Computed properties of Ti4ZnC2Sb (P-6m2)

This crystal was derived from Ti4AuC2Sb (P-6m2) by replacing Au by Zn.

Our DFT code relaxed the cell in r2SCAN, with our DFT code's soft PAW datasets, plane waves to 500 eV, Gaussian smearing of 0.1 eV. A copy was also relaxed with PBEsol (our DFT code).

Computing times, on virtual CPUs of a shared AMD EPYC server
Method | k-points | One run
r2SCAN (our DFT code) | 15×15×3 | 48 s on 1 CPU
PBEsol (our DFT code) | 15×15×3 | 37 s on 1 CPU
LAK (VASP) | 15×15×3 | not given
HSE06 (our DFT code) | 12×12×3 | 47 s on 6 CPUs
One run is the wall time to compute the 8-atom cell from scratch, at fixed geometry with those k-points, plus any analysis of its bands, orbitals and charges, which differs between methods.

The formation energy's elemental references include diamond-cubic C. The resistivity is only the part that phonons cause in a perfect, ordered crystal, by the Boltzmann equation with harmonic phonons and no thermal expansion. In tests, half of 74 compounds measured 1.1 to 2 times r2SCAN's value, or 1.2 to 2.1 times PBEsol's, in part from their defects. A quarter measured more, carbides often several times as much, and a few about a third less than was computed. The mean over directions is the inverse of the mean conductivity, and is near a polycrystal's value.

The crystal is hexagonal (P-6m2). Its primitive cell in JSON:
{"lattice_angstrom": [[3.1394, 0.0, 0.0], [-1.5697, 2.7188, 0.0], [0.0, 0.0, 13.4048]], "species": ["C", "C", "Ti", "Ti", "Ti", "Ti", "Sb", "Zn"], "fractional": [[0.6667, 0.3333, 0.2477], [0.6667, 0.3333, 0.7523], [0.0, 0.0, 0.3317], [0.0, 0.0, 0.6683], [0.3333, 0.6667, 0.1644], [0.3333, 0.6667, 0.8356], [0.3333, 0.6667, 0.5], [0.0, 0.0, 0.0]]}

At 0 K, PBEsol finds no imaginary vibration in a supercell of 400 atoms.

Property | r2SCAN | PBEsol
Formation energy (eV/atom) | −0.715 | −0.678
Volume per atom (Å³) | 14.30 | 13.97
Resistivity from phonons at 300 K (mean over directions), in μΩ cm | n/a | 32.8
Bulk modulus (GPa) | n/a | 138

It has no band gap in r2SCAN, and the states at the Fermi level are mainly Ti d. It has none in HSE06 either. VdW-DF2 in the program VASP disagrees on the volume per atom, giving 15.44 Å³.